Relaxed structures: Pb5S3Se2

Films of Pb5S3Se2 with (11-20) faces were cut to different thicknesses. Each has the bulk's composition, and bare surfaces. Indices refer to the conventional cell of the ordered crystal (R-3m). On the cubic axes of the simpler crystal in which S and Se aren't told apart, (11-20) is of the type {110}. The in-plane lattice was held at the bulk's, and all atoms relaxed.

The (11-20) surface of Pb5S3Se2 (R-3m), 4.2 Å film, relaxed in r2SCAN (VASP):
20
Lattice="17.6566 0.0009 0 -1.0387 7.3431 0 0 0 15.1149" pbc="T T F"
Pb 13.903 0.87 6.539
Pb 6.794 2.162 6.511
Pb 9.823 5.182 6.511
Pb 2.715 6.474 6.539
Pb -0.519 3.672 6.581
Se 1.622 1.42 6.706
Se 14.996 5.924 6.706
S 8.828 0 6.92
S 11.866 3.01 6.929
S 4.752 4.334 6.929
S 5.272 0.662 8.186
S 8.309 3.672 8.194
S 11.346 6.682 8.186
Se 15.515 2.252 8.409
Se 1.103 5.092 8.409
Pb 0 0 8.534
Pb 10.343 1.511 8.604
Pb 3.234 2.802 8.576
Pb 13.384 4.542 8.576
Pb 6.275 5.833 8.604

The (11-20) surface of Pb5S3Se2 (R-3m), 6.3 Å film, relaxed in r2SCAN (VASP):
30
Lattice="17.6566 0.0009 0 -1.0387 7.3431 0 0 0 17.2298" pbc="T T F"
Pb 13.792 0.936 6.548
Se 1.496 1.558 6.504
Pb -0.519 3.672 6.506
Se 15.121 5.786 6.504
Pb 2.826 6.408 6.548
S 8.828 0 6.58
S 12.02 2.815 6.59
S 4.598 4.529 6.59
Pb 6.996 1.934 6.664
Pb 9.622 5.41 6.664
Pb 0 0 8.615
S 5.42 0.741 8.615
Pb 10.542 1.664 8.615
Se 15.476 2.206 8.615
Pb 3.039 2.762 8.615
S 8.309 3.672 8.615
Pb 13.579 4.582 8.615
Se 1.142 5.138 8.615
Pb 6.075 5.679 8.615
S 11.198 6.603 8.615
S 8.828 0 10.65
Pb 6.996 1.934 10.566
S 12.02 2.815 10.639
S 4.598 4.529 10.639
Pb 9.622 5.41 10.566
Pb 13.792 0.936 10.682
Se 1.496 1.558 10.725
Pb -0.519 3.672 10.724
Se 15.121 5.786 10.725
Pb 2.826 6.408 10.682

The (11-20) surface of Pb5S3Se2 (R-3m), 8.5 Å film, relaxed in r2SCAN (VASP):
40
Lattice="17.6566 0.0009 0 -1.0387 7.3431 0 0 0 19.3447" pbc="T T F"
Pb 13.857 0.838 6.419
Pb 6.803 2.162 6.436
Pb -0.519 3.672 6.4
Pb 9.815 5.182 6.436
Pb 2.761 6.506 6.419
Se 1.636 1.449 6.469
Se 14.982 5.895 6.469
S 8.828 0 6.746
S 11.849 2.969 6.713
S 4.769 4.375 6.713
S 5.266 0.682 8.153
S 8.309 3.672 8.154
S 11.352 6.662 8.153
Pb 0 0 8.324
Se 15.529 2.242 8.267
Se 1.089 5.102 8.267
Pb 3.209 2.846 8.393
Pb 13.409 4.498 8.393
Pb 10.354 1.5 8.473
Pb 6.264 5.844 8.473
Pb 6.783 2.173 10.871
Pb 9.835 5.171 10.871
Pb 13.929 0.826 10.951
Pb -0.519 3.672 11.021
Pb 2.689 6.517 10.951
Se 1.609 1.431 11.078
Se 15.009 5.913 11.078
S 8.828 0 11.19
S 11.871 2.99 11.192
S 4.747 4.354 11.192
S 5.288 0.703 12.632
S 8.309 3.672 12.599
S 11.33 6.641 12.632
Pb 0 0 12.945
Pb 10.335 1.51 12.909
Se 15.501 2.223 12.875
Pb 3.28 2.834 12.925
Pb 13.338 4.51 12.925
Se 1.116 5.121 12.875
Pb 6.283 5.834 12.909
